Relaxed structures: Mg3Sc9O2

In Mg3Sc9O2, one Mg atom in 6 (site 2 of 2) was replaced by Ca, Cu or Cd. All runs used one cell of 28 atoms, in which the atoms and the lattice relaxed.

Ca substituting for Mg (site 2 of 2) in Mg3Sc9O2 (P-3m1), 1 in 6, relaxed in r2SCAN:
28
Lattice="6.4475 0 0 -3.2238 5.5837 0 0 0 15.882" pbc="T T T"
O 0 3.722 1.122
Sc 0 1.889 2.488
Sc -1.588 4.639 2.488
Sc 1.588 4.639 2.488
Mg 3.224 1.861 2.671
Ca 0 3.722 5.188
Sc 1.655 0.955 5.42
Sc 4.793 0.955 5.42
Sc 3.224 3.673 5.42
O 3.224 1.861 6.811
Mg 0 0 7.996
Sc 3.224 0.012 8.019
Sc 1.622 2.786 8.019
Sc 4.826 2.786 8.019
O 0 3.722 9.242
Sc 0 1.897 10.569
Mg 3.224 1.861 10.645
Sc -1.581 4.635 10.569
Sc 1.581 4.635 10.569
Mg 0 3.722 13.198
Sc 1.644 0.949 13.276
Sc 4.804 0.949 13.276
Sc 3.224 3.685 13.276
O 3.224 1.861 14.61
Mg 0 0 15.832
Sc 3.224 0.003 15.826
Sc 1.614 2.79 15.826
Sc 4.833 2.79 15.826

Ca substituting for Mg (site 2 of 2) in Mg3Sc9O2 (P-3m1), 1 in 6, relaxed in PBEsol:
28
Lattice="6.3746 0 0 -3.1873 5.5206 0 0 0 15.7029" pbc="T T T"
O 0 3.68 1.143
Sc 0 1.865 2.476
Sc -1.572 4.588 2.476
Sc 1.572 4.588 2.476
Mg 3.187 1.84 2.63
Ca 0 3.68 5.145
Sc 1.635 0.944 5.341
Sc 4.74 0.944 5.341
Sc 3.187 3.633 5.341
O 3.187 1.84 6.697
Mg 0 0 7.896
Sc 3.187 0.01 7.924
Sc 1.603 2.755 7.924
Sc 4.772 2.755 7.924
O 0 3.68 9.156
Mg 3.187 1.84 10.512
Sc 0 1.879 10.454
Sc -1.56 4.581 10.454
Sc 1.56 4.581 10.454
Sc 1.627 0.939 13.122
Sc 4.748 0.939 13.122
Sc 3.187 3.642 13.122
Mg 0 3.68 13.06
O 3.187 1.84 14.431
Mg 0 0 15.66
Sc 3.187 0.002 15.655
Sc 1.595 2.759 15.655
Sc 4.779 2.759 15.655

Cu substituting for Mg (site 2 of 2) in Mg3Sc9O2 (P-3m1), 1 in 6, relaxed in r2SCAN:
28
Lattice="6.3424 -0.0001 -0.0003 -3.1713 5.4928 0 -0.0007 -0.0003 15.5764" pbc="T T T"
Sc 3.081 0.005 0.042
Sc 4.779 2.686 0.043
Sc 1.608 2.816 0.044
Mg 6.327 0.006 0.055
O -0.015 3.667 1.307
Mg 3.156 1.836 2.633
Sc 0.139 1.888 2.659
Sc -1.636 4.425 2.655
Sc 1.449 4.693 2.656
Sc 1.787 0.593 5.233
Sc 4.915 1.267 5.235
Sc 2.768 3.641 5.231
Cu -0.015 3.666 5.18
O 3.155 1.836 6.496
Sc 1.476 2.633 7.739
Sc -1.661 2.893 7.741
Sc 0.134 5.48 7.744
Mg 6.326 0.005 7.79
O -0.016 3.667 9.003
Sc -0.11 1.867 10.329
Sc 1.589 4.485 10.33
Sc -1.527 4.647 10.331
Mg 3.155 1.836 10.388
Sc 4.68 0.877 13.039
Sc 1.561 0.997 13.039
Sc 3.224 3.637 13.04
Mg -0.016 3.667 12.981
O 3.155 1.836 14.36

Cu substituting for Mg (site 2 of 2) in Mg3Sc9O2 (P-3m1), 1 in 6, relaxed in PBEsol:
28
Lattice="6.2826 0.0002 0.0008 -3.1411 5.4405 0 0.0019 0.0011 15.425" pbc="T T T"
Sc 3.056 0.006 0.046
Sc 4.731 2.667 0.043
Sc 1.589 2.787 0.041
Mg 6.267 0.005 0.056
O -0.016 3.632 1.301
Mg 3.125 1.818 2.603
Sc 0.13 1.867 2.626
Sc -1.611 4.384 2.638
Sc 1.438 4.635 2.634
Cu -0.016 3.636 5.127
Sc 1.759 0.615 5.181
Sc 4.857 1.25 5.178
Sc 2.756 3.612 5.186
O 3.127 1.821 6.43
Mg 6.269 0.007 7.719
Sc 1.472 2.612 7.672
Sc -1.636 2.855 7.667
Sc 0.128 5.423 7.661
O -0.013 3.633 8.924
Sc -0.102 1.855 10.235
Sc 1.572 4.448 10.232
Sc -1.511 4.601 10.23
Mg 3.128 1.82 10.283
Sc 4.639 0.87 12.914
Sc 1.553 0.984 12.912
Mg -0.013 3.633 12.859
Sc 3.194 3.599 12.91
O 3.128 1.819 14.214

Cd substituting for Mg (site 2 of 2) in Mg3Sc9O2 (P-3m1), 1 in 6, relaxed in r2SCAN:
28
Lattice="6.3796 0 0 -3.1898 5.5249 0 0 0 15.6405" pbc="T T T"
Mg 0 0 0.012
Sc -1.594 2.763 0.012
Sc 1.594 2.763 0.012
Sc 0 5.524 0.012
O 0 3.683 1.268
Mg 3.19 1.842 2.625
Sc 0 1.877 2.59
Sc -1.564 4.586 2.59
Sc 1.564 4.586 2.59
Sc 1.62 0.936 5.249
Sc 4.759 0.936 5.249
Cd 0 3.683 5.207
Sc 3.19 3.654 5.249
O 3.19 1.842 6.552
Mg 0 0 7.814
Sc -1.592 2.764 7.8
Sc 1.592 2.764 7.8
Sc 0 5.522 7.8
O 0 3.683 9.047
Mg 3.19 1.842 10.434
Sc 0 1.876 10.371
Sc -1.565 4.587 10.371
Sc 1.565 4.587 10.371
Mg 0 3.683 13.019
Sc 1.624 0.937 13.08
Sc 4.756 0.937 13.08
Sc 3.19 3.65 13.08
O 3.19 1.842 14.403

Cd substituting for Mg (site 2 of 2) in Mg3Sc9O2 (P-3m1), 1 in 6, relaxed in PBEsol:
28
Lattice="6.3176 0 0 -3.1588 5.4712 0 0 0 15.4831" pbc="T T T"
Mg 0 0 0.014
Sc -1.578 2.736 0.013
Sc 1.578 2.736 0.013
Sc 0 5.47 0.013
O 0 3.647 1.263
Mg 3.159 1.824 2.593
Sc 0 1.863 2.569
Sc -1.545 4.54 2.569
Sc 1.545 4.54 2.569
Sc 1.606 0.927 5.193
Sc 4.711 0.927 5.193
Cd 0 3.647 5.157
Sc 3.159 3.616 5.193
O 3.159 1.824 6.48
Mg 0 0 7.737
Sc -1.575 2.738 7.717
Sc 1.575 2.738 7.717
Sc 0 5.466 7.717
O 0 3.647 8.963
Mg 3.159 1.824 10.324
Sc 0 1.86 10.268
Sc -1.548 4.541 10.268
Sc 1.548 4.541 10.268
Sc 1.61 0.93 12.947
Sc 4.707 0.93 12.947
Mg 0 3.647 12.892
Sc 3.159 3.612 12.947
O 3.159 1.824 14.251
